Ca2PbSn5 (Pmmm)

The starting structure is that of CaSn3 (Pm-3m), with 1/6 of the Sn replaced by Pb in one ordered arrangement.

Method
The geometry is from PBEsol (VASP, 450 eV cutoff) under symmetry constraints. Values from the machine-learned potential PET-MAD-S 1.6 follow a separate relaxation.

Computing times, on virtual CPUs of a shared server
Method | k-points | One run
PBEsol (VASP) | 8×8×4 | 3.9 min on 2 CPUs
r2SCAN (VASP) | 8×8×4 | 6.3 min on 2 CPUs
PET-MAD-S 1.6 | n/a | under 1 s on 1 CPU
One run is the wall time to compute the 8-atom cell from scratch, at fixed geometry with those k-points, plus any analysis of its bands, orbitals and charges, which differs between methods.

The density of states is a broadened average over interpolated bands, and can be 20% or more from the value at the Fermi level itself. PBEsol: This metal's shear constants change too much with the k-mesh or smearing to give. The k-mesh alone can make changes of about 3% in the density of states, so its trend here is hardly resolved.

Structure
The crystal is orthorhombic, Pmmm (No. 47), with a = 4.720 Å, b = 4.722 Å, c = 9.447 Å. Its sites are Ca 2q (0, 0, 0.255); Sn 2t (1/2, 1/2, 0.254), 1e (0, 1/2, 0), 1d (1/2, 0, 1/2), 1g (0, 1/2, 1/2); Pb 1b (1/2, 0, 0).

Properties
Method | Formation energy (eV/atom) | Volume per atom (Å³) | Bulk modulus (GPa) | Density of states at E_F (states/eV per atom)
PBEsol | −0.446 | 26.32 | 49 | 0.37
PET-MAD-S 1.6 | −0.360 | 27.15 | 44 | n/a

It has no band gap in PBEsol.

Stability
At 0 K, PET-MAD-S 1.6 finds it unstable, with imaginary vibration at the zone centre (down to 29i cm⁻¹).